Relaxed structures: RbKFe2Se4

In RbKFe2Se4, one Fe atom in 8 (site 2 of 2) was replaced by Ni or Pb. All runs used one cell of 32 atoms, in which the atoms and the lattice relaxed.

RbKFe2Se4 (C2), spin-polarized, relaxed in HSE06:
{"group": "C2", "cell": {"a": 7.577, "b": 12.109, "c": 5.81, "beta": 113.21}, "sites": [["Fe", "2a", 0, 0.3638, 0], ["Fe", "2b", 0, 0.3568, 0.5], ["K", "2b", 0, 0.7231, 0.5], ["Rb", "2a", 0, 0.0021, 0], ["Se", "4c", 0.1923, 0.47, 0.3548], ["Se", "4c", 0.1954, 0.252, 0.8564]]}

RbKFe2Se4 (C2), spin-polarized, relaxed in PBEsol:
{"group": "C2", "cell": {"a": 7.244, "b": 11.716, "c": 5.432, "beta": 112.12}, "sites": [["Fe", "2a", 0, 0.3611, 0], ["Fe", "2b", 0, 0.359, 0.5], ["K", "2b", 0, 0.7241, 0.5], ["Rb", "2a", 0, 0.0014, 0], ["Se", "4c", 0.1947, 0.4738, 0.3491], ["Se", "4c", 0.1999, 0.2483, 0.8514]]}

RbKFe2Se4 (C2), spin-polarized, relaxed in r2SCAN+rVV10:
{"group": "C2", "cell": {"a": 7.304, "b": 11.819, "c": 5.662, "beta": 113.27}, "sites": [["Fe", "2a", 0, 0.3632, 0], ["Fe", "2b", 0, 0.3571, 0.5], ["K", "2b", 0, 0.7231, 0.5], ["Rb", "2a", 0, 0.002, 0], ["Se", "4c", 0.197, 0.4735, 0.3552], ["Se", "4c", 0.2017, 0.2487, 0.8575]]}

Ni substituting for Fe (site 2 of 2) in RbKFe2Se4 (C2), 1 in 8, spin-polarized, relaxed in HSE06:
32
Lattice="-6.0307 6.0342 5.3765 6.0307 6.0342 -5.3765 -3.0585 0 -10.6543" pbc="T T T"
Se -1.256 3.043 -11.434
Rb 0.717 6.054 -10.667
Rb -3.045 0.025 -10.643
Se -1.075 9.096 -9.849
Se -2.406 5.672 -8.765
K -0.404 2.687 -8.003
Fe -4.189 4.296 -7.982
K -4.155 8.732 -7.977
Ni -0.404 10.349 -8.003
Se -5.974 5.664 -7.197
Se 1.598 5.672 -7.242
Se -2.139 11.707 -7.223
Se 0.267 9.096 -6.157
Se -3.515 3.025 -6.081
Fe -5.318 4.388 -5.298
Fe 2.255 4.393 -5.348
Rb -1.525 6.054 -5.339
Fe -1.521 10.422 -5.331
Se 0.448 3.043 -4.573
Se -3.324 9.059 -4.549
Se 2.909 5.682 -3.459
Se -4.699 5.673 -3.406
Se -0.864 11.698 -3.432
K -2.683 2.698 -2.653
Fe 1.125 4.31 -2.676
K 1.125 8.74 -2.676
Fe -2.649 10.33 -2.648
Se -0.659 5.682 -1.893
Se -1.973 9.07 -0.744
Fe -0.004 4.393 -0.004
Rb -3.794 6.059 0.014
Se -1.807 3.035 0.768

Ni substituting for Fe (site 2 of 2) in RbKFe2Se4 (C2), 1 in 8, spin-polarized, relaxed in PBEsol:
32
Lattice="-5.6969 5.8187 5.0362 5.6969 5.8187 -5.0362 -3.016 0 -10.1216" pbc="T T T"
Se -1.259 2.887 -10.871
Rb -2.982 0.014 -10.069
Rb 0.596 5.822 -10.09
Se -1.142 8.72 -9.357
Se -2.348 5.528 -8.38
K -0.461 2.623 -7.585
Fe -4.069 4.17 -7.645
K -4.027 8.445 -7.569
Ni -0.461 9.994 -7.585
Se -5.799 5.498 -6.885
Se 1.426 5.528 -6.79
Se -2.133 11.341 -6.763
Se -3.366 2.868 -5.861
Se 0.221 8.72 -5.813
Fe -5.116 4.195 -5.124
Rb -1.517 5.822 -5.08
Fe 2.1 4.205 -5.025
Fe -1.503 10.014 -5.01
Se 0.337 2.887 -4.299
Se -3.253 8.687 -4.273
Se -4.485 5.522 -3.371
Se 2.777 5.526 -3.263
Se -0.819 11.317 -3.248
K -2.592 2.627 -2.565
Fe 1.047 4.184 -2.524
K 1.047 8.424 -2.524
Fe -2.55 9.988 -2.488
Se -0.683 5.526 -1.785
Se -1.835 8.703 -0.712
Rb -3.637 5.833 -0.064
Fe -0.005 4.205 -0.024
Se -1.767 2.884 0.699

Ni substituting for Fe (site 2 of 2) in RbKFe2Se4 (C2), 1 in 8, spin-polarized, relaxed in r2SCAN:
32
Lattice="-5.9001 5.9842 5.2719 5.9001 5.9842 -5.2719 -3.0162 0 -10.4738" pbc="T T T"
Se -1.229 2.999 -11.24
Rb -3.001 0.03 -10.455
Rb 0.689 6.003 -10.482
Se -1.09 9.006 -9.681
Se -2.359 5.645 -8.628
K -0.41 2.67 -7.864
Fe -4.12 4.266 -7.86
Ni -0.41 10.27 -7.864
K -4.094 8.661 -7.837
Se -5.884 5.631 -7.08
Se 1.539 5.645 -7.1
Se -2.128 11.625 -7.076
Se -3.433 2.982 -5.996
Se 0.27 9.006 -6.047
Fe -5.219 4.34 -5.225
Fe 2.202 4.348 -5.246
Rb -1.51 6.003 -5.246
Fe -1.501 10.324 -5.231
Se 0.408 2.999 -4.488
Se -3.287 8.966 -4.46
Se -4.592 5.641 -3.38
Se 2.863 5.652 -3.397
Se -0.836 11.615 -3.376
K -2.627 2.677 -2.619
Fe 1.098 4.279 -2.627
K 1.098 8.66 -2.627
Fe -2.6 10.251 -2.596
Se -0.667 5.652 -1.857
Se -1.907 8.981 -0.731
Fe -0.006 4.348 -0.008
Rb -3.719 6.014 -0.002
Se -1.797 2.996 0.748

Ni substituting for Fe (site 2 of 2) in RbKFe2Se4 (C2), 1 in 8, spin-polarized, relaxed in r2SCAN+rVV10:
32
Lattice="-5.8267 5.8862 5.2657 5.8267 5.8862 -5.2657 -2.9016 0 -10.3747" pbc="T T T"
Se -1.119 2.927 -11.135
Rb -2.883 0.025 -10.352
Rb 0.742 5.901 -10.403
Se -1.033 8.832 -9.611
Se -2.249 5.578 -8.541
K -0.357 2.634 -7.801
Fe -4.001 4.194 -7.778
Ni -0.357 10.098 -7.801
K -3.973 8.523 -7.749
Se 1.536 5.578 -7.06
Se -5.756 5.563 -7.002
Se -2.063 11.464 -7.014
Se 0.32 8.832 -5.99
Se -3.315 2.91 -5.922
Fe -5.097 4.27 -5.156
Fe 2.194 4.277 -5.217
Rb -1.455 5.901 -5.198
Fe -1.443 10.156 -5.18
Se 0.406 2.927 -4.466
Se -3.225 8.796 -4.414
Se 2.853 5.583 -3.377
Se -4.477 5.578 -3.322
Se -0.784 11.45 -3.333
K -2.568 2.637 -2.586
Fe 1.094 4.207 -2.613
K 1.094 8.516 -2.613
Fe -2.539 10.08 -2.558
Se -0.665 5.583 -1.85
Se -1.846 8.811 -0.701
Fe -0.006 4.277 -0.01
Rb -3.657 5.911 0.017
Se -1.793 2.924 0.74

Pb substituting for Fe (site 2 of 2) in RbKFe2Se4 (C2), 1 in 8, spin-polarized, relaxed in HSE06:
32
Lattice="-6.3293 5.9731 5.6732 6.3293 5.9731 -5.6732 -2.9332 0 -10.9709" pbc="T T T"
Rb 3.396 5.98 -16.568
Se -1.086 3.027 -11.83
Rb 1.008 5.958 -11.059
Se -0.721 8.923 -10.774
Se -2.245 5.692 -9.141
Fe -4.038 4.314 -8.377
K -0.251 2.82 -8.275
Pb -0.251 9.866 -8.275
K -4.422 8.695 -8.034
Se -5.84 5.668 -7.569
Se 1.743 5.692 -7.409
Se -2.197 11.425 -7.241
Se -3.375 3.013 -6.487
Se 0.219 8.923 -5.777
Fe -5.2 4.341 -5.713
Fe 2.379 4.412 -5.495
Rb -1.51 5.958 -5.491
Fe -1.631 10.314 -5.164
Se 0.584 3.027 -4.72
Se -3.456 8.986 -4.39
Se -4.634 5.452 -3.636
Se 3.022 5.655 -3.563
Se -0.992 11.641 -3.308
K -2.409 2.722 -2.843
Fe 1.216 4.296 -2.79
K 1.216 8.545 -2.79
Fe -2.793 10.287 -2.5
Se -0.59 5.655 -2.017
Se -2.127 9.043 -0.577
Fe 0.053 4.412 -0.085
Rb -3.898 5.98 0.018
Se -1.771 3.07 0.671

Pb substituting for Fe (site 2 of 2) in RbKFe2Se4 (C2), 1 in 8, spin-polarized, relaxed in PBEsol:
32
Lattice="-5.873 5.7967 5.3746 5.873 5.7967 -5.3746 -2.9153 0 -10.6072" pbc="T T T"
Se -1.144 2.891 -11.458
Rb 0.756 5.738 -10.587
Rb -2.848 0.027 -10.439
Se -0.928 8.627 -10.38
Se -2.253 5.565 -8.928
Fe -3.974 4.2 -8.223
K -0.354 2.685 -7.973
Pb -0.354 9.648 -7.973
K -4.176 8.406 -7.866
Se -5.754 5.511 -7.468
Se 1.546 5.565 -7.018
Se -2.154 11.248 -6.79
Se -3.288 2.876 -6.434
Fe -5.02 4.214 -5.743
Se 0.22 8.627 -5.566
Rb -1.463 5.738 -5.359
Fe 2.191 4.236 -5.217
Fe -1.56 10.011 -4.828
Se 0.436 2.891 -4.488
Se -3.292 8.672 -4.138
Se -4.427 5.451 -3.782
Se 2.857 5.517 -3.408
Se -0.827 11.308 -3.104
K -2.405 2.609 -2.705
Fe 1.104 4.187 -2.67
K 1.104 8.32 -2.67
Fe -2.607 9.997 -2.349
Se -0.65 5.517 -1.931
Se -1.908 8.717 -0.568
Fe 0.017 4.236 -0.122
Rb -3.733 5.824 -0.132
Se -1.757 2.921 0.604

Pb substituting for Fe (site 2 of 2) in RbKFe2Se4 (C2), 1 in 8, spin-polarized, relaxed in r2SCAN:
32
Lattice="-6.1173 5.9228 5.5852 6.1173 5.9228 -5.5852 -2.912 0 -10.8867" pbc="T T T"
Se -1.094 2.999 -11.748
Rb 0.914 5.894 -10.943
Rb -2.863 0.021 -10.771
Se -0.831 8.824 -10.688
Se -2.231 5.667 -9.094
Fe -4 4.283 -8.352
K -0.291 2.736 -8.2
Pb -0.291 9.749 -8.2
K -4.292 8.603 -8.041
Se -5.797 5.628 -7.561
Se 1.65 5.667 -7.307
Se -2.156 11.375 -7.116
Se -3.328 2.965 -6.497
Fe -5.123 4.303 -5.752
Se 0.25 8.824 -5.713
Rb -1.496 5.894 -5.458
Fe 2.293 4.375 -5.422
Fe -1.576 10.226 -5.064
Se 0.512 2.999 -4.653
Se -3.371 8.888 -4.318
Se -4.543 5.452 -3.7
Se 2.951 5.633 -3.53
Se -0.902 11.551 -3.255
K -2.407 2.68 -2.775
Fe 1.165 4.279 -2.757
K 1.165 8.503 -2.757
Fe -2.699 10.205 -2.464
Se -0.621 5.633 -1.984
Se -2.022 8.95 -0.583
Fe 0.038 4.375 -0.092
Rb -3.836 5.944 -0.045
Se -1.765 3.027 0.653

Pb substituting for Fe (site 2 of 2) in RbKFe2Se4 (C2), 1 in 8, spin-polarized, relaxed in r2SCAN+rVV10:
32
Lattice="-6.0142 5.8167 5.572 6.0142 5.8167 -5.572 -2.8043 0 -10.7942" pbc="T T T"
Se -0.999 2.927 -11.646
Rb 0.956 5.777 -10.852
Rb -2.737 0.026 -10.648
Se -0.825 8.635 -10.604
Se -2.139 5.594 -8.995
Fe -3.904 4.199 -8.271
K -0.249 2.658 -8.139
Pb -0.249 9.546 -8.139
K -4.127 8.447 -7.96
Se -5.703 5.545 -7.497
Se 1.641 5.594 -7.284
Se -2.061 11.217 -7.05
Se -3.242 2.879 -6.419
Fe -5.029 4.23 -5.692
Se 0.327 8.635 -5.674
Fe 2.277 4.306 -5.397
Rb -1.454 5.777 -5.427
Fe -1.484 10.046 -5.015
Se 0.501 2.927 -4.633
Se -3.271 8.696 -4.287
Se -4.452 5.4 -3.656
Se 2.934 5.563 -3.509
Se -0.809 11.362 -3.21
K -2.385 2.63 -2.747
Fe 1.153 4.206 -2.742
K 1.153 8.374 -2.742
Fe -2.609 10.016 -2.436
Se -0.628 5.563 -1.975
Se -1.94 8.767 -0.557
Fe 0.029 4.306 -0.088
Rb -3.776 5.843 -0.059
Se -1.768 2.95 0.644
